Computed properties of Na2MnTa3O8 (R3m)

Na2MnTa3O8 was derived from Li2MnNb3O8 (R3m) by replacing Nb by Ta, then replacing Li by Na.

Method
The geometry is from PBEsol (VASP, 520 eV cutoff) under symmetry constraints. Single-point runs followed with r2SCAN (VASP). Values from the machine-learned potential PET-OMat-S follow a separate relaxation.

Computing times, on virtual CPUs of a shared server
Method | k-points | One run
PBEsol (VASP) | 6×6×6 | 3.3 min on 6 CPUs
r2SCAN (VASP) | 6×6×6 | 6.5 min on 8 CPUs
PET-OMat-S | n/a | under 1 s on 1 CPU
One run is the wall time to compute the 14-atom cell from scratch, at fixed geometry with those k-points, plus any analysis of its bands, orbitals and charges, which differs between methods.

The formation energy's elemental references include antiferromagnetic fcc Mn. The spins were started parallel, and another order may lie lower.

Properties
Property | Method and value
Band gap (eV) | PBEsol gives 0.00, r2SCAN gives 0.46
Formation energy (eV/atom) | PBEsol gives −2.277
Spin moment per atom (μB) | PBEsol gives 0.16, r2SCAN gives 0.14
Volume per atom (Å³) | PBEsol gives 12.39, PET-OMat-S gives 13.00
Bulk modulus (GPa) | PET-OMat-S gives 114

It has no band gap in PBEsol, and the states at the Fermi level are mainly Ta d.

Stability
At 0 K, PET-OMat-S finds no imaginary vibration at the zone centre.

Structure
data_Na2MnTa3O8
_symmetry_space_group_name_H-M 'R3m'
_symmetry_Int_Tables_number 160
_cell_length_a 6.033
_cell_length_b 6.033
_cell_length_c 16.504
_cell_angle_alpha 90
_cell_angle_beta 90
_cell_angle_gamma 120
loop_
_atom_site_label
_atom_site_fract_x
_atom_site_fract_y
_atom_site_fract_z
Na1 0 0 0.8668
Na2 0 0 0.5036
O1 0 0 0.7311
O2 0.0258 0.5129 0.2704
O3 0.1731 0.3462 0.0732
O4 0 0 0.2476
Mn1 0 0 0.1235
Ta1 0.1592 0.3183 0.3322